Relaxed structures: CoCuAl2

Superlattices of CoCuAl2 and NiCuAl2 were built with (001) interfaces. Each has n planes of Co and then n of Ni, and n was varied. Each stands free: its atoms and lattice relaxed, so the two kinds of layer share one in-plane lattice. The two pure crystals are given unstrained, in the same structure.

CoNiCu2Al4 (P4/mmm), 2 + 2 superlattice, spin-polarized, relaxed in PBE (VASP):
{"group": "P4/mmm", "cell": {"a": 2.902, "c": 23.917}, "sites": [["Al", "2h", 0.5, 0.5, 0.066], ["Al", "2h", 0.5, 0.5, 0.1857], ["Al", "2h", 0.5, 0.5, 0.3178], ["Al", "2h", 0.5, 0.5, 0.4338], ["Co", "2g", 0, 0, 0.3754], ["Cu", "1a", 0, 0, 0], ["Cu", "1b", 0, 0, 0.5], ["Cu", "2g", 0, 0, 0.2516], ["Ni", "2g", 0, 0, 0.1254]]}
